Relaxed structures: Mg2Zn5Te7

One point defect at a time was put into Mg2Zn5Te7: Mg vacancy; Te vacancy (site 2 of 4). The perfect cell has 28 atoms. Its lattice was held, and the atoms relaxed.

Mg2Zn5Te7 (Imm2), relaxed in r2SCAN+D3(BJ)-ATM:
{"group": "Imm2", "cell": {"a": 4.368, "b": 30.648, "c": 6.192}, "sites": [["Mg", "4d", 0, 0.357, 0.4999], ["Te", "2a", 0, 0, 0.7574], ["Te", "4d", 0, 0.1418, 0.729], ["Te", "4d", 0, 0.283, 0.7591], ["Te", "4d", 0, 0.4312, 0.7572], ["Zn", "2b", 0, 0.5, 0.5014], ["Zn", "4d", 0, 0.0688, 0.4997], ["Zn", "4d", 0, 0.2146, 0.5006]]}

A neutral Mg vacancy in Mg2Zn5Te7 (Imm2), 28-atom cell, spin-polarized, relaxed in r2SCAN:
27
Lattice="4.3867 0 -6.2248 -4.3867 0 -6.2248 2.1933 15.3926 3.1124" pbc="T T T"
Zn 0.001 0.129 -9.246
Te -0.002 10.993 -7.917
Te 0.003 2.336 -7.826
Te 0.001 6.469 -7.805
Zn -2.139 2.19 -6.247
Zn 2.145 2.185 -6.247
Zn -2.146 6.539 -6.235
Zn 2.149 6.545 -6.235
Mg 2.195 10.993 -6.209
Te -2.311 4.361 -4.757
Te 2.314 4.362 -4.755
Te -2.2 0.042 -4.628
Te 2.202 0.029 -4.629
Te -2.205 8.667 -4.612
Te 2.203 8.682 -4.615
Te 2.191 13.32 -4.62
Mg 0 4.4 -3.152
Zn 0 0.018 -3.112
Zn -0.001 8.762 -3.122
Zn -0.007 13.293 -3.093
Zn 4.389 13.272 -3.095
Zn 4.385 8.662 -3.023
Te -0.002 11.024 -1.696
Te 0.002 2.12 -1.51
Te 0.001 6.673 -1.496
Mg 2.188 10.964 0.012
Te 2.192 13.278 1.597

A neutral Mg vacancy in Mg2Zn5Te7 (Imm2), 28-atom cell, spin-polarized, relaxed in PBEsol:
27
Lattice="4.3545 0 -6.1832 -4.3545 0 -6.1832 2.1773 15.2902 3.0916" pbc="T T T"
Zn 0 0.166 -9.179
Te -0.001 10.905 -7.886
Te 0.002 2.382 -7.788
Te 0.001 6.364 -7.766
Zn -2.12 2.194 -6.206
Zn 2.124 2.186 -6.205
Zn -2.126 6.465 -6.192
Zn 2.128 6.475 -6.192
Mg 2.177 10.924 -6.155
Te -2.379 4.325 -4.693
Te 2.379 4.327 -4.694
Te 2.189 0.041 -4.6
Te -2.187 0.059 -4.598
Te -2.19 8.579 -4.576
Te 2.189 8.6 -4.582
Te 2.176 13.263 -4.587
Mg 0 4.374 -3.181
Zn 0 0.028 -3.092
Zn 0 8.696 -3.098
Zn -0.005 13.22 -3.07
Zn 4.358 13.188 -3.07
Zn 4.353 8.569 -2.994
Te -0.003 10.954 -1.702
Te 0.002 2.116 -1.502
Te 0.002 6.622 -1.482
Mg 2.173 10.88 0.02
Te 2.177 13.202 1.588

A neutral Mg vacancy in Mg2Zn5Te7 (Imm2), 28-atom cell, spin-polarized, relaxed in r2SCAN+D3(BJ)-ATM:
27
Lattice="4.3676 0 -6.192 -4.3676 0 -6.192 2.1838 15.3239 3.096" pbc="T T T"
Zn 0 0.147 -9.196
Te -0.002 10.935 -7.88
Te 0.003 2.358 -7.797
Te 0.001 6.406 -7.778
Zn -2.128 2.194 -6.213
Zn 2.132 2.188 -6.212
Zn -2.134 6.493 -6.201
Zn 2.136 6.501 -6.201
Mg 2.184 10.947 -6.172
Te -2.332 4.34 -4.704
Te 2.335 4.342 -4.704
Te -2.192 0.049 -4.607
Te 2.193 0.033 -4.608
Te -2.194 8.62 -4.591
Te 2.193 8.638 -4.596
Te 2.182 13.271 -4.6
Mg 0.001 4.382 -3.152
Zn 0 0.023 -3.095
Zn -0.001 8.72 -3.104
Zn -0.006 13.238 -3.077
Zn 4.37 13.211 -3.077
Zn 4.366 8.606 -3.005
Te -0.003 10.976 -1.689
Te 0.002 2.118 -1.502
Te 0.001 6.637 -1.488
Mg 2.179 10.911 0.014
Te 2.183 13.219 1.585

A neutral Te vacancy (site 2 of 4) in Mg2Zn5Te7 (Imm2), 28-atom cell, relaxed in r2SCAN:
27
Lattice="4.3867 0 -6.2248 -4.3867 0 -6.2248 2.1933 15.3926 3.1124" pbc="T T T"
Mg 0.046 4.387 -9.409
Zn -0.324 0 -9.105
Te -0.002 11.006 -7.939
Te -0.039 2.128 -7.72
Te -0.012 6.641 -7.746
Zn 2.191 2.175 -6.291
Zn 2.195 6.638 -6.256
Mg 2.24 11.006 -6.297
Zn -2.195 6.427 -6.19
Zn -2.203 1.274 -6.1
Te -2.185 4.064 -4.876
Te 2.192 4.386 -4.826
Te 2.194 0 -4.715
Te -2.178 8.648 -4.631
Te 2.181 8.752 -4.634
Te 2.155 13.265 -4.607
Mg -0.044 4.45 -3.166
Zn 4.385 13.217 -3.178
Zn 4.388 8.755 -3.144
Zn -0.002 8.966 -3.078
Zn -0.009 14.119 -2.988
Zn 0.334 0 -2.868
Te 0.008 11.328 -1.764
Te 0.033 2.146 -1.502
Te 0.016 6.745 -1.518
Mg 2.149 10.942 -0.053
Te 2.226 13.247 1.611

A neutral Te vacancy (site 2 of 4) in Mg2Zn5Te7 (Imm2), 28-atom cell, relaxed in PBEsol:
27
Lattice="4.3545 0 -6.1832 -4.3545 0 -6.1832 2.1773 15.2902 3.0916" pbc="T T T"
Mg 0.053 4.357 -9.348
Zn -0.314 0 -9.054
Te -0.003 10.935 -7.897
Te -0.053 2.113 -7.652
Te -0.013 6.603 -7.687
Zn 2.175 2.154 -6.256
Mg 2.23 10.933 -6.257
Zn 2.178 6.593 -6.211
Zn -2.178 6.368 -6.148
Zn -2.189 1.268 -6.044
Te -2.167 4.003 -4.873
Te 2.174 4.356 -4.806
Te 2.18 0 -4.694
Te -2.16 8.567 -4.591
Te 2.165 8.687 -4.595
Te 2.124 13.177 -4.56
Zn 4.352 13.136 -3.165
Mg -0.052 4.431 -3.142
Zn 4.355 8.697 -3.12
Zn -0.001 8.923 -3.057
Zn -0.012 14.022 -2.953
Zn 0.328 0 -2.857
Te 0.01 11.287 -1.782
Te 0.046 2.134 -1.478
Te 0.018 6.723 -1.5
Mg 2.126 10.859 -0.051
Te 2.224 13.157 1.613

A neutral Te vacancy (site 2 of 4) in Mg2Zn5Te7 (Imm2), 28-atom cell, relaxed in r2SCAN+D3(BJ)-ATM:
27
Lattice="4.3676 0 -6.192 -4.3676 0 -6.192 2.1838 15.3239 3.096" pbc="T T T"
Mg 0.043 4.361 -9.356
Zn -0.304 0 -9.083
Te -0.003 10.957 -7.898
Te -0.047 2.114 -7.678
Te -0.013 6.608 -7.706
Zn 2.182 2.167 -6.269
Mg 2.227 10.963 -6.26
Zn -2.185 6.388 -6.157
Zn 2.184 6.608 -6.222
Zn -2.193 1.271 -6.035
Te -2.175 4.03 -4.849
Te 2.181 4.366 -4.802
Te 2.185 0 -4.704
Te -2.167 8.603 -4.606
Te 2.171 8.716 -4.61
Te 2.136 13.21 -4.582
Zn 4.366 13.157 -3.173
Mg -0.042 4.431 -3.143
Zn 4.368 8.716 -3.126
Zn -0.001 8.936 -3.061
Zn 0.315 0 -2.878
Zn -0.009 14.053 -2.939
Te 0.009 11.294 -1.753
Te 0.042 2.134 -1.494
Te 0.017 6.721 -1.51
Mg 2.142 10.893 -0.047
Te 2.226 13.19 1.602
